Relaxed structures: HfZrS4

Sheets with different numbers of (100) layers were taken from layered HfZrS4, stacked as in the bulk. Indices refer to the conventional cell of the ordered crystal (C2/m). On the hexagonal axes of the simpler crystal in which Hf and Zr aren't told apart, (100) is of the type {0001}. Each sheet stands free in vacuum, and its atoms and in-plane lattice relaxed.

HfZrS4 (C2/m), relaxed in r2SCAN+D3(BJ):
{"group": "C2/m", "cell": {"a": 13.315, "b": 3.651, "c": 6.322, "beta": 118.34}, "sites": [["Hf", "2d", 0, 0.5, 0.5], ["S", "4i", 0.1225, 0, 0.4585], ["S", "4i", 0.1229, 0.5, 0.9535], ["Zr", "2a", 0, 0, 0]]}

A sheet of HfZrS4 (C2/m), 1 layer, relaxed in r2SCAN+D3(BJ):
6
Lattice="6.3344 0.0009 0 -0.0005 3.6583 0 0 0 15.9203" pbc="T T F"
S 2.129 0 6.525
S 5.261 1.83 6.52
Zr 0 0 7.96
Hf 3.167 1.83 7.96
S 4.206 0.001 9.395
S 1.073 1.829 9.4

A sheet of HfZrS4 (C2/m), 2 layers, relaxed in r2SCAN+D3(BJ):
12
Lattice="6.3279 0.0009 0 -0.0005 3.6545 0 0 0 21.6629" pbc="T T F"
S 5.257 1.829 6.449
S 2.126 0.001 6.454
Zr 0 0.001 7.892
Hf 3.164 1.828 7.889
S 4.202 0.001 9.325
S 1.072 1.828 9.33
S 2.092 0 12.333
S 5.29 1.828 12.337
Hf 0 0 13.774
Zr 3.164 1.828 13.771
S 4.235 0 15.214
S 1.037 1.827 15.209

A sheet of HfZrS4 (C2/m), 3 layers, relaxed in r2SCAN+D3(BJ):
18
Lattice="6.3258 0.0009 0 -0.0005 3.6533 0 0 0 27.4055" pbc="T T F"
S 2.126 0.001 6.391
S 5.255 1.828 6.387
Zr 0 0.001 7.83
Hf 3.163 1.828 7.826
S 4.2 0.002 9.264
S 1.072 1.828 9.269
S 2.092 0.001 12.263
S 5.288 1.828 12.268
Hf 0 0.001 13.703
Zr 3.163 1.828 13.703
S 4.234 0.001 15.143
S 1.037 1.827 15.138
S 2.126 0 18.142
S 5.253 1.827 18.137
Zr 0 0 19.575
Hf 3.162 1.827 19.579
S 4.2 0.001 21.015
S 1.07 1.827 21.019
